Relaxed structures: InGa6As4Sb3

One point defect at a time was put into InGa6As4Sb3: Sb-on-As antisite (site 1 of 4); As vacancy (site 4 of 4); Sb vacancy (site 1 of 3). The perfect cell has 28 atoms. Its lattice was held, and the atoms relaxed.

InGa6As4Sb3 (P1), relaxed in r2SCAN:
28
Lattice="-6.9643 2.0956 -0.0145 0 8.3822 0 1.2402 -4.1911 -12.4794" pbc="T T T"
As -1.228 -0.001 -11.823
As -1.228 4.19 -11.823
Ga -1.786 -2.096 -10.574
Ga -1.786 2.095 -10.574
Sb -4.446 2.096 -10.387
Sb -4.446 6.287 -10.387
Ga -5.169 0.001 -8.995
Ga -5.169 4.192 -8.995
As -0.598 -2.097 -8.4
As -0.598 2.095 -8.4
Ga -1.154 0 -7.128
Ga -1.154 4.191 -7.128
Sb -3.789 0 -6.761
Sb -3.789 4.191 -6.761
Ga -4.528 2.096 -5.388
Ga -4.528 6.288 -5.388
As 0.024 0 -4.932
As 0.024 4.191 -4.932
Ga -0.542 2.096 -3.663
Ga -0.542 6.287 -3.663
Sb -3.129 2.095 -3.181
Sb -3.129 6.286 -3.181
In -3.892 4.191 -1.562
In -3.892 8.382 -1.562
As -6.528 4.191 -1.4
As -6.528 8.382 -1.4
Ga -0.134 0.001 -0.139
Ga -0.134 4.192 -0.139

InGa6As4Sb3 (P1), relaxed in PBEsol:
28
Lattice="-6.947 2.0897 -0.0146 0 8.359 0 1.2368 -4.1795 -12.448" pbc="T T T"
As -1.225 -0.002 -11.791
As -1.225 4.177 -11.791
Ga -1.784 -2.091 -10.546
Ga -1.784 2.089 -10.546
Sb -4.434 2.091 -10.365
Sb -4.434 6.271 -10.365
Ga -5.159 0.002 -8.974
Ga -5.159 4.181 -8.974
As -0.599 -2.091 -8.377
As -0.599 2.088 -8.377
Ga -1.149 0 -7.111
Ga -1.149 4.179 -7.111
Sb -3.777 0.001 -6.747
Sb -3.777 4.18 -6.747
Ga -4.52 2.091 -5.371
Ga -4.52 6.271 -5.371
As 0.02 0 -4.92
As 0.02 4.179 -4.92
Ga -0.536 2.09 -3.656
Ga -0.536 6.27 -3.656
Sb -3.118 2.088 -3.172
Sb -3.118 6.268 -3.172
In -3.885 4.179 -1.549
In -3.885 8.358 -1.549
As -6.511 4.18 -1.398
As -6.511 8.36 -1.398
Ga -0.133 0.001 -0.142
Ga -0.133 4.181 -0.142

InGa6As4Sb3 (P1), relaxed in r2SCAN+rVV10:
28
Lattice="-6.9351 2.0868 -0.0159 0 8.3473 0 1.2323 -4.1737 -12.4231" pbc="T T T"
As -1.223 -0.001 -11.764
As -1.223 4.172 -11.764
Ga -1.78 -2.088 -10.523
Ga -1.78 2.086 -10.523
Sb -4.428 2.088 -10.347
Sb -4.428 6.261 -10.347
Ga -5.149 0.001 -8.959
Ga -5.149 4.175 -8.959
As -0.596 -2.088 -8.358
As -0.596 2.086 -8.358
Ga -1.149 0 -7.095
Ga -1.149 4.173 -7.095
Sb -3.773 0 -6.734
Sb -3.773 4.174 -6.734
Ga -4.51 2.088 -5.364
Ga -4.51 6.261 -5.364
As 0.022 0 -4.91
As 0.022 4.174 -4.91
Ga -0.541 2.087 -3.65
Ga -0.541 6.261 -3.65
Sb -3.116 2.086 -3.165
Sb -3.116 6.26 -3.165
In -3.878 4.173 -1.548
In -3.878 8.347 -1.548
As -6.504 4.174 -1.399
As -6.504 8.348 -1.399
Ga -0.134 0.001 -0.143
Ga -0.134 4.174 -0.143

A neutral Sb-on-As antisite (site 1 of 4) in InGa6As4Sb3 (P1), 28-atom cell, relaxed in r2SCAN:
28
Lattice="-6.9643 2.0956 -0.0145 0 8.3822 0 1.2402 -4.1911 -12.4794" pbc="T T T"
As -1.236 0.019 -11.854
As -1.227 4.167 -11.88
Ga -1.823 -2.111 -10.703
Ga -1.778 2.107 -10.585
Sb -4.421 2.124 -10.407
Sb -4.444 6.26 -10.419
Ga -5.019 0.003 -9.032
Ga -5.163 4.189 -8.982
Sb -0.586 -2.095 -8.394
As -0.598 2.094 -8.396
Ga -1.179 4.099 -7.058
Ga -1.164 0.093 -7.041
Sb -3.783 0.025 -6.731
Sb -3.809 4.168 -6.744
Ga -4.563 2.101 -5.359
Ga -4.538 6.284 -5.409
As 0.012 0.021 -4.869
As 0.025 4.169 -4.896
Ga -0.555 6.279 -3.659
Ga -0.541 2.104 -3.608
Sb -3.133 2.1 -3.173
Sb -3.139 6.282 -3.214
In -3.899 4.209 -1.582
In -3.905 8.365 -1.598
As -6.524 4.197 -1.369
As -6.532 8.377 -1.408
Ga -0.137 -0.005 -0.153
Ga -0.137 4.198 -0.137

A neutral Sb-on-As antisite (site 1 of 4) in InGa6As4Sb3 (P1), 28-atom cell, relaxed in PBEsol:
28
Lattice="-6.947 2.0897 -0.0146 0 8.359 0 1.2368 -4.1795 -12.448" pbc="T T T"
As -1.234 0.018 -11.821
As -1.223 4.155 -11.849
Ga -1.82 -2.106 -10.675
Ga -1.774 2.101 -10.557
Sb -4.409 2.121 -10.388
Sb -4.434 6.24 -10.398
Ga -5.007 0.005 -9.013
Ga -5.154 4.177 -8.961
Sb -0.586 -2.089 -8.371
As -0.599 2.088 -8.375
Ga -1.161 0.094 -7.022
Ga -1.175 4.086 -7.04
Sb -3.772 0.026 -6.717
Sb -3.796 4.156 -6.73
Ga -4.531 6.267 -5.396
Ga -4.555 2.095 -5.341
As 0.008 0.021 -4.855
As 0.022 4.158 -4.884
Ga -0.549 6.262 -3.653
Ga -0.535 2.099 -3.599
Sb -3.122 2.094 -3.163
Sb -3.129 6.264 -3.209
In -3.891 4.198 -1.569
In -3.898 8.34 -1.585
As -6.505 4.185 -1.365
As -6.515 8.354 -1.407
Ga -0.135 -0.006 -0.157
Ga -0.137 4.188 -0.14

A neutral Sb-on-As antisite (site 1 of 4) in InGa6As4Sb3 (P1), 28-atom cell, relaxed in r2SCAN+rVV10:
28
Lattice="-6.9351 2.0868 -0.0159 0 8.3473 0 1.2323 -4.1737 -12.4231" pbc="T T T"
As -1.232 0.019 -11.795
As -1.222 4.149 -11.823
Ga -1.816 -2.103 -10.652
Ga -1.771 2.099 -10.533
Sb -4.403 2.116 -10.368
Sb -4.426 6.233 -10.38
Ga -4.998 0.004 -8.998
Ga -5.144 4.171 -8.947
Sb -0.584 -2.086 -8.353
As -0.596 2.085 -8.355
Ga -1.16 0.094 -7.007
Ga -1.175 4.081 -7.024
Sb -3.768 0.026 -6.705
Sb -3.793 4.15 -6.717
Ga -4.521 6.259 -5.388
Ga -4.546 2.092 -5.334
As 0.024 4.151 -4.873
As 0.01 0.021 -4.845
Ga -0.539 2.095 -3.593
Ga -0.554 6.253 -3.647
Sb -3.12 2.091 -3.156
Sb -3.127 6.255 -3.201
In -3.884 4.192 -1.569
In -3.89 8.329 -1.585
As -6.499 4.179 -1.366
As -6.508 8.342 -1.407
Ga -0.137 -0.006 -0.158
Ga -0.139 4.182 -0.141

A neutral As vacancy (site 4 of 4) in InGa6As4Sb3 (P1), 28-atom cell, relaxed in r2SCAN:
27
Lattice="-6.9643 2.0956 -0.0145 0 8.3822 0 1.2402 -4.1911 -12.4794" pbc="T T T"
As -1.238 4.191 -11.98
Ga -1.906 2.104 -10.79
Ga -1.847 -2.214 -10.681
Sb -4.581 2.11 -10.475
Sb -4.493 6.316 -10.428
Ga -5.2 0.029 -8.959
Ga -5.29 4.202 -9.048
As -0.67 -2.071 -8.492
As -0.741 2.096 -8.543
Ga -1.226 0.027 -7.181
Ga -1.227 4.185 -7.202
Sb -3.873 4.19 -6.818
Sb -3.845 0.037 -6.645
Ga -4.592 2.186 -5.259
Ga -4.559 6.238 -5.325
As -0.091 0.034 -4.954
As -0.027 4.183 -4.991
Ga -0.651 6.273 -3.732
Ga -0.653 2.13 -3.64
Sb -3.235 2.548 -2.961
Sb -3.195 5.933 -3.043
In -3.88 8.399 -1.767
As -6.211 4.08 -1.601
As -6.531 8.367 -1.492
Ga -6.914 6.115 -0.425
Ga -0.101 0.049 -0.263
In -2.753 4.183 -0.16

A neutral As vacancy (site 4 of 4) in InGa6As4Sb3 (P1), 28-atom cell, relaxed in PBEsol:
27
Lattice="-6.947 2.0897 -0.0146 0 8.359 0 1.2368 -4.1795 -12.448" pbc="T T T"
As -1.221 4.186 -11.961
Ga -1.895 2.093 -10.775
Ga -1.835 -2.192 -10.662
Sb -4.567 2.105 -10.462
Sb -4.477 6.306 -10.407
Ga -5.276 4.192 -9.034
Ga -5.179 0.035 -8.931
As -0.666 -2.059 -8.47
As -0.742 2.092 -8.527
Ga -1.219 0.031 -7.161
Ga -1.226 4.176 -7.188
Sb -3.866 4.174 -6.801
Sb -3.833 0.039 -6.613
Ga -4.555 6.216 -5.305
Ga -4.588 2.181 -5.229
As -0.038 4.171 -4.976
As -0.106 0.037 -4.927
Ga -0.664 6.252 -3.717
Ga -0.657 2.131 -3.612
Sb -3.205 5.876 -3.017
Sb -3.247 2.577 -2.922
In -3.878 8.367 -1.767
As -6.114 4.06 -1.626
As -6.522 8.332 -1.483
Ga 0.033 3.98 -0.419
Ga -0.083 0.058 -0.282
In -2.766 4.176 -0.176

A neutral As vacancy (site 4 of 4) in InGa6As4Sb3 (P1), 28-atom cell, relaxed in r2SCAN+rVV10:
27
Lattice="-6.9351 2.0868 -0.0159 0 8.3473 0 1.2323 -4.1737 -12.4231" pbc="T T T"
As -1.231 4.175 -11.924
Ga -1.903 2.087 -10.751
Ga -1.832 -2.188 -10.642
Sb -4.567 2.104 -10.433
Sb -4.47 6.296 -10.385
Ga -5.269 4.189 -9.012
Ga -5.174 0.032 -8.915
As -0.666 -2.058 -8.455
As -0.742 2.087 -8.511
Ga -1.224 4.169 -7.175
Ga -1.217 0.028 -7.149
Sb -3.858 4.171 -6.789
Sb -3.825 0.036 -6.608
Ga -4.544 6.209 -5.297
Ga -4.572 2.176 -5.228
As -0.032 4.164 -4.971
As -0.092 0.033 -4.928
Ga -0.651 6.246 -3.713
Ga -0.645 2.119 -3.619
Sb -3.186 5.9 -3.021
Sb -3.219 2.538 -2.937
In -3.868 8.36 -1.754
As -6.16 4.062 -1.597
As -6.51 8.326 -1.482
Ga 0.027 3.991 -0.405
Ga -0.097 0.049 -0.267
In -2.768 4.171 -0.183

A neutral Sb vacancy (site 1 of 3) in InGa6As4Sb3 (P1), 28-atom cell, relaxed in r2SCAN:
27
Lattice="-6.9643 2.0956 -0.0145 0 8.3822 0 1.2402 -4.1911 -12.4794" pbc="T T T"
As -1.274 -0.007 -11.944
As -1.261 4.195 -11.811
Ga -1.8 -2.06 -10.589
Ga -1.864 2.058 -10.602
Sb -4.491 1.923 -10.172
Sb -4.446 6.475 -10.142
Ga -5.112 4.195 -9.043
As -0.576 -2.121 -8.358
As -0.602 2.124 -8.427
Ga -4.971 0.015 -8.098
Ga -0.776 0.003 -7.168
Ga -1.252 4.203 -7.068
Sb -3.868 4.192 -6.751
Ga -4.558 1.781 -5.818
Ga -4.585 6.581 -5.782
As 0.066 -0.028 -4.882
As 0.037 4.228 -4.935
Ga -0.552 2.118 -3.677
Ga -0.609 6.27 -3.599
Sb -3.198 2 -3.467
Sb -3.238 6.358 -3.415
In -3.922 4.162 -1.803
In -3.867 8.39 -1.614
As -6.55 4.184 -1.396
As -6.513 8.391 -1.293
Ga -0.108 0.044 -0.004
Ga -0.113 4.15 -0.038

A neutral Sb vacancy (site 1 of 3) in InGa6As4Sb3 (P1), 28-atom cell, relaxed in PBEsol:
27
Lattice="-6.947 2.0897 -0.0146 0 8.359 0 1.2368 -4.1795 -12.448" pbc="T T T"
Ga 1.132 -4.139 -12.445
As -1.272 -0.003 -11.916
As -1.262 4.179 -11.774
Ga -1.798 -2.051 -10.56
Ga -1.867 2.046 -10.562
Sb -4.488 1.898 -10.129
Sb -4.439 6.471 -10.108
Ga -5.092 4.183 -9.002
As -0.596 2.123 -8.398
As -0.57 -2.124 -8.334
Ga -4.961 0.007 -8.049
Ga -0.777 0.002 -7.135
Ga -1.264 4.189 -7.04
Sb -3.872 4.182 -6.693
Ga -4.541 1.724 -5.862
Ga -4.577 6.627 -5.843
As 0.089 -0.032 -4.853
As 0.05 4.222 -4.923
Ga -0.54 2.114 -3.674
Ga -0.611 6.252 -3.59
Sb -3.191 1.989 -3.494
Sb -3.245 6.356 -3.449
In -3.91 4.152 -1.798
In -3.861 8.371 -1.601
As -6.533 4.171 -1.389
As -6.497 8.365 -1.285
Ga -0.107 4.136 -0.029

A neutral Sb vacancy (site 1 of 3) in InGa6As4Sb3 (P1), 28-atom cell, relaxed in r2SCAN+rVV10:
27
Lattice="-6.9351 2.0868 -0.0159 0 8.3473 0 1.2323 -4.1737 -12.4231" pbc="T T T"
As -1.273 -0.006 -11.891
As -1.258 4.177 -11.751
Ga -1.864 2.047 -10.551
Ga -1.793 -2.05 -10.536
Sb -4.48 1.909 -10.123
Sb -4.431 6.454 -10.091
Ga -5.098 4.177 -8.999
As -0.61 2.116 -8.383
As -0.57 -2.114 -8.316
Ga -4.942 0.014 -8.041
Ga -0.793 0.003 -7.126
Ga -1.257 4.186 -7.033
Sb -3.862 4.175 -6.71
Ga -4.533 1.75 -5.822
Ga -4.563 6.578 -5.787
As 0.076 -0.03 -4.856
As 0.043 4.214 -4.915
Ga -0.541 2.109 -3.668
Ga -0.604 6.245 -3.583
Sb -3.182 1.986 -3.471
Sb -3.228 6.337 -3.416
In -3.905 4.141 -1.798
In -3.851 8.357 -1.601
As -6.525 4.166 -1.393
As -6.488 8.357 -1.285
Ga -0.105 0.046 0
Ga -0.111 4.131 -0.038
